Relaxed structures: BaSrZn2

In BaSrZn2, every Zn atom was replaced by Cu, Ga or In. Each began in the structure of BaSrZn2, and the atoms and the lattice relaxed within its symmetry.

BaSrZn2 (P4/mmm), relaxed in PBEsol (our DFT code):
{"group": "P4/mmm", "cell": {"a": 3.911, "c": 7.819}, "sites": [["Ba", "1a", 0, 0, 0], ["Sr", "1b", 0, 0, 0.5], ["Zn", "2h", 0.5, 0.5, 0.2655]]}

BaSrZn2 (P4/mmm), relaxed in rMS-RPBEl (VASP):
{"group": "P4/mmm", "cell": {"a": 4.076, "c": 8.012}, "sites": [["Ba", "1a", 0, 0, 0], ["Sr", "1b", 0, 0, 0.5], ["Zn", "2h", 0.5, 0.5, 0.2787]]}

BaSrZn2 (P4/mmm), relaxed in LDA (SIESTA):
{"group": "P4/mmm", "cell": {"a": 3.743, "c": 7.477}, "sites": [["Ba", "1a", 0, 0, 0], ["Sr", "1b", 0, 0, 0.5], ["Zn", "2h", 0.5, 0.5, 0.2668]]}

BaSrCu2 (P4/mmm), relaxed in PBEsol (our DFT code):
{"group": "P4/mmm", "cell": {"a": 3.771, "c": 7.482}, "sites": [["Ba", "1a", 0, 0, 0], ["Cu", "2h", 0.5, 0.5, 0.2683], ["Sr", "1b", 0, 0, 0.5]]}

BaSrCu2 (P4/mmm), relaxed in rMS-RPBEl (VASP):
{"group": "P4/mmm", "cell": {"a": 3.9, "c": 7.727}, "sites": [["Ba", "1a", 0, 0, 0], ["Cu", "2h", 0.5, 0.5, 0.2635], ["Sr", "1b", 0, 0, 0.5]]}

BaSrCu2 (P4/mmm), relaxed in LDA (SIESTA):
{"group": "P4/mmm", "cell": {"a": 3.699, "c": 7.234}, "sites": [["Ba", "1a", 0, 0, 0], ["Cu", "2h", 0.5, 0.5, 0.2784], ["Sr", "1b", 0, 0, 0.5]]}

BaSrGa2 (P4/mmm), unstable to distortion according to a learned potential, relaxed in PBEsol (our DFT code):
{"group": "P4/mmm", "cell": {"a": 3.94, "c": 7.738}, "sites": [["Ba", "1a", 0, 0, 0], ["Ga", "2h", 0.5, 0.5, 0.2832], ["Sr", "1b", 0, 0, 0.5]]}

BaSrGa2 (P4/mmm), unstable to distortion according to a learned potential, relaxed in LDA (SIESTA):
{"group": "P4/mmm", "cell": {"a": 3.898, "c": 7.703}, "sites": [["Ba", "1a", 0, 0, 0], ["Ga", "2h", 0.5, 0.5, 0.2797], ["Sr", "1b", 0, 0, 0.5]]}

BaSrIn2 (P4/mmm), unstable to distortion according to a learned potential, relaxed in PBEsol (our DFT code):
{"group": "P4/mmm", "cell": {"a": 4.085, "c": 8.2}, "sites": [["Ba", "1a", 0, 0, 0], ["In", "2h", 0.5, 0.5, 0.2755], ["Sr", "1b", 0, 0, 0.5]]}

BaSrIn2 (P4/mmm), unstable to distortion according to a learned potential, relaxed in rMS-RPBEl (VASP):
{"group": "P4/mmm", "cell": {"a": 4.217, "c": 8.337}, "sites": [["Ba", "1a", 0, 0, 0], ["In", "2h", 0.5, 0.5, 0.2787], ["Sr", "1b", 0, 0, 0.5]]}

BaSrIn2 (P4/mmm), unstable to distortion according to a learned potential, relaxed in LDA (SIESTA):
{"group": "P4/mmm", "cell": {"a": 4.048, "c": 8.099}, "sites": [["Ba", "1a", 0, 0, 0], ["In", "2h", 0.5, 0.5, 0.2741], ["Sr", "1b", 0, 0, 0.5]]}

BaSrCu2 (P4/mmm), held on the lattice of BaSrZn2, relaxed in r2SCAN (our DFT code):
{"group": "P4/mmm", "cell": {"a": 3.985, "c": 7.96}, "sites": [["Ba", "1a", 0, 0, 0], ["Cu", "2h", 0.5, 0.5, 0.2743], ["Sr", "1b", 0, 0, 0.5]]}

BaSrCu2 (P4/mmm), held on the lattice of BaSrZn2, relaxed in PBEsol (our DFT code):
{"group": "P4/mmm", "cell": {"a": 3.911, "c": 7.819}, "sites": [["Ba", "1a", 0, 0, 0], ["Cu", "2h", 0.5, 0.5, 0.269], ["Sr", "1b", 0, 0, 0.5]]}

BaSrCu2 (P4/mmm), held on the lattice of BaSrZn2, relaxed in rMS-RPBEl (VASP):
{"group": "P4/mmm", "cell": {"a": 4.062, "c": 8.042}, "sites": [["Ba", "1a", 0, 0, 0], ["Cu", "2h", 0.5, 0.5, 0.283], ["Sr", "1b", 0, 0, 0.5]]}

BaSrCu2 (P4/mmm), held on the lattice of BaSrZn2, relaxed in LDA (SIESTA):
{"group": "P4/mmm", "cell": {"a": 3.743, "c": 7.475}, "sites": [["Ba", "1a", 0, 0, 0], ["Cu", "2h", 0.5, 0.5, 0.2759], ["Sr", "1b", 0, 0, 0.5]]}
